Relaxed structures: W

In pure W, one W atom in 32 was replaced by Li, Al or Y. All runs used one cell of 32 atoms, in which the atoms and the lattice relaxed.

W (Im-3m), relaxed in HISS:
{"group": "Im-3m", "cell": {"a": 3.156}, "sites": [["W", "2a", 0, 0, 0]]}

Li substituting for W in W (Im-3m), 1 in 32, relaxed in r2SCAN:
{"group": "Fm-3m", "cell": {"a": 12.648}, "sites": [["Li", "4a", 0, 0, 0], ["W", "4b", 0, 0, 0.5], ["W", "8c", 0.25, 0.25, 0.25], ["W", "24d", 0, 0.25, 0.25], ["W", "24e", 0, 0, 0.2474], ["W", "32f", 0.1245, 0.1245, 0.3755], ["W", "32f", 0.1254, 0.1254, 0.1254]]}

Li substituting for W in W (Im-3m), 1 in 32, relaxed in PBEsol:
{"group": "Fm-3m", "cell": {"a": 12.59}, "sites": [["Li", "4a", 0, 0, 0], ["W", "4b", 0, 0, 0.5], ["W", "8c", 0.25, 0.25, 0.25], ["W", "24d", 0, 0.25, 0.25], ["W", "24e", 0, 0, 0.2475], ["W", "32f", 0.1245, 0.1245, 0.3755], ["W", "32f", 0.1254, 0.1254, 0.1254]]}

Li substituting for W in W (Im-3m), 1 in 32, relaxed in r2SCAN+SOC:
{"group": "Fm-3m", "cell": {"a": 12.653}, "sites": [["Li", "4a", 0, 0, 0], ["W", "4b", 0, 0, 0.5], ["W", "8c", 0.25, 0.25, 0.25], ["W", "24d", 0, 0.25, 0.25], ["W", "24e", 0, 0, 0.2476], ["W", "32f", 0.1246, 0.1246, 0.3754], ["W", "32f", 0.1254, 0.1254, 0.1254]]}

Li substituting for W in W (Im-3m), 1 in 32, relaxed in HSE06:
{"group": "Fm-3m", "cell": {"a": 12.624}, "sites": [["Li", "4a", 0, 0, 0], ["W", "4b", 0, 0, 0.5], ["W", "8c", 0.25, 0.25, 0.25], ["W", "24d", 0, 0.25, 0.25], ["W", "24e", 0, 0, 0.2473], ["W", "32f", 0.1245, 0.1245, 0.3755], ["W", "32f", 0.1254, 0.1254, 0.1254]]}

Li substituting for W in W (Im-3m), 1 in 32, relaxed in HISS:
{"group": "Fm-3m", "cell": {"a": 12.602}, "sites": [["Li", "4a", 0, 0, 0], ["W", "4b", 0, 0, 0.5], ["W", "8c", 0.25, 0.25, 0.25], ["W", "24d", 0, 0.25, 0.25], ["W", "24e", 0, 0, 0.2474], ["W", "32f", 0.1247, 0.1247, 0.3753], ["W", "32f", 0.1253, 0.1253, 0.1253]]}

Al substituting for W in W (Im-3m), 1 in 32, relaxed in r2SCAN:
{"group": "Fm-3m", "cell": {"a": 12.66}, "sites": [["Al", "4a", 0, 0, 0], ["W", "4b", 0, 0, 0.5], ["W", "8c", 0.25, 0.25, 0.25], ["W", "24d", 0, 0.25, 0.25], ["W", "24e", 0, 0, 0.2476], ["W", "32f", 0.1245, 0.1245, 0.3755], ["W", "32f", 0.1262, 0.1262, 0.1262]]}

Al substituting for W in W (Im-3m), 1 in 32, relaxed in PBEsol:
{"group": "Fm-3m", "cell": {"a": 12.605}, "sites": [["Al", "4a", 0, 0, 0], ["W", "4b", 0, 0, 0.5], ["W", "8c", 0.25, 0.25, 0.25], ["W", "24d", 0, 0.25, 0.25], ["W", "24e", 0, 0, 0.2478], ["W", "32f", 0.1245, 0.1245, 0.3755], ["W", "32f", 0.1262, 0.1262, 0.1262]]}

Al substituting for W in W (Im-3m), 1 in 32, relaxed in r2SCAN+SOC:
{"group": "Fm-3m", "cell": {"a": 12.664}, "sites": [["Al", "4a", 0, 0, 0], ["W", "4b", 0, 0, 0.5], ["W", "8c", 0.25, 0.25, 0.25], ["W", "24d", 0, 0.25, 0.25], ["W", "24e", 0, 0, 0.2477], ["W", "32f", 0.1245, 0.1245, 0.3755], ["W", "32f", 0.1261, 0.1261, 0.1261]]}

Al substituting for W in W (Im-3m), 1 in 32, relaxed in HSE06:
{"group": "Fm-3m", "cell": {"a": 12.639}, "sites": [["Al", "4a", 0, 0, 0], ["W", "4b", 0, 0, 0.5], ["W", "8c", 0.25, 0.25, 0.25], ["W", "24d", 0, 0.25, 0.25], ["W", "24e", 0, 0, 0.2475], ["W", "32f", 0.1245, 0.1245, 0.3755], ["W", "32f", 0.1263, 0.1263, 0.1263]]}

Al substituting for W in W (Im-3m), 1 in 32, relaxed in HISS:
{"group": "Fm-3m", "cell": {"a": 12.61}, "sites": [["Al", "4a", 0, 0, 0], ["W", "4b", 0, 0, 0.5], ["W", "8c", 0.25, 0.25, 0.25], ["W", "24d", 0, 0.25, 0.25], ["W", "24e", 0, 0, 0.2474], ["W", "32f", 0.1245, 0.1245, 0.3755], ["W", "32f", 0.1262, 0.1262, 0.1262]]}

Y substituting for W in W (Im-3m), 1 in 32, relaxed in r2SCAN:
{"group": "Fm-3m", "cell": {"a": 12.734}, "sites": [["W", "4b", 0, 0, 0.5], ["W", "8c", 0.25, 0.25, 0.25], ["W", "24d", 0, 0.25, 0.25], ["W", "24e", 0, 0, 0.2517], ["W", "32f", 0.1243, 0.1243, 0.3757], ["W", "32f", 0.1282, 0.1282, 0.1282], ["Y", "4a", 0, 0, 0]]}

Y substituting for W in W (Im-3m), 1 in 32, relaxed in PBEsol:
{"group": "Fm-3m", "cell": {"a": 12.671}, "sites": [["W", "4b", 0, 0, 0.5], ["W", "8c", 0.25, 0.25, 0.25], ["W", "24d", 0, 0.25, 0.25], ["W", "24e", 0, 0, 0.2517], ["W", "32f", 0.1243, 0.1243, 0.3757], ["W", "32f", 0.1279, 0.1279, 0.1279], ["Y", "4a", 0, 0, 0]]}

Y substituting for W in W (Im-3m), 1 in 32, relaxed in r2SCAN+SOC:
{"group": "Fm-3m", "cell": {"a": 12.738}, "sites": [["W", "4b", 0, 0, 0.5], ["W", "8c", 0.25, 0.25, 0.25], ["W", "24d", 0, 0.25, 0.25], ["W", "24e", 0, 0, 0.2516], ["W", "32f", 0.1243, 0.1243, 0.3757], ["W", "32f", 0.1282, 0.1282, 0.1282], ["Y", "4a", 0, 0, 0]]}

Y substituting for W in W (Im-3m), 1 in 32, relaxed in HSE06:
{"group": "Fm-3m", "cell": {"a": 12.711}, "sites": [["W", "4b", 0, 0, 0.5], ["W", "8c", 0.25, 0.25, 0.25], ["W", "24d", 0, 0.25, 0.25], ["W", "24e", 0, 0, 0.2516], ["W", "32f", 0.1242, 0.1242, 0.3758], ["W", "32f", 0.1282, 0.1282, 0.1282], ["Y", "4a", 0, 0, 0]]}

Y substituting for W in W (Im-3m), 1 in 32, relaxed in HISS:
{"group": "Fm-3m", "cell": {"a": 12.684}, "sites": [["W", "4b", 0, 0, 0.5], ["W", "8c", 0.25, 0.25, 0.25], ["W", "24d", 0, 0.25, 0.25], ["W", "24e", 0, 0, 0.2515], ["W", "32f", 0.1242, 0.1242, 0.3758], ["W", "32f", 0.1282, 0.1282, 0.1282], ["Y", "4a", 0, 0, 0]]}
